MgCdSn2O4 (P4mm)

This crystal was derived from MgZnO2 (P4/mmm; itself made from MgO by substitution) by making a 1 + 1 superlattice of Mg and Cd (001) planes, then rearranging the Mg and Zn atoms into a pattern of space group P4mm, then replacing Zn by Sn.

How was it computed?
We optimised the atoms and lattice with plane-wave LDA in VASP, keeping the symmetry. We then ran the hybrid PBE0@PBE (GPAW) on the result.

Computing times, on virtual CPUs of a shared server
Method | k-points | One run
LDA (VASP) | 11×11×4 | not given
PBE0@PBE (GPAW) | 6×6×2 | 7 min on 4 CPUs
One run is the wall time to compute the 8-atom cell from scratch, at fixed geometry with those k-points, plus any analysis of its bands, orbitals and charges, which differs between methods.

An atom moved by 0.9 Å as the cell relaxed, so its bonds may not be those that it was built with. A machine-learned potential finds that this structure, once disturbed, distorts and gains at least 45 meV per atom.

Where are the atoms?
The crystal is tetragonal (P4mm). Its primitive cell in JSON:
{"lattice_angstrom": [[3.1689, 0.0, 0.0], [0.0, 3.1689, 0.0], [0.0, 0.0, 10.7938]], "species": ["O", "O", "O", "O", "Cd", "Sn", "Sn", "Mg"], "fractional": [[0.0, 0.0, 0.1978], [0.0, 0.0, 0.8322], [0.5, 0.5, 0.9904], [0.5, 0.5, 0.4362], [0.5, 0.5, 0.2275], [0.5, 0.5, 0.7898], [0.0, 0.0, 0.5117], [0.0, 0.0, 0.0145]]}

What does the calculation predict?
Band gap (eV): LDA gives 0.56, PBE0@PBE gives 1.77
Formation energy (eV/atom): LDA gives −1.693
Volume per atom (Å³): LDA gives 13.55
Harmonic-mean electron mass (m_e): LDA gives 0.481

In LDA the gap is indirect; the valence edge is mainly O p and Sn s; the conduction edge is mainly Sn p and O p. The machine-learned potential MACE-MPA-0 has no result, as it relaxes the parent to another structure.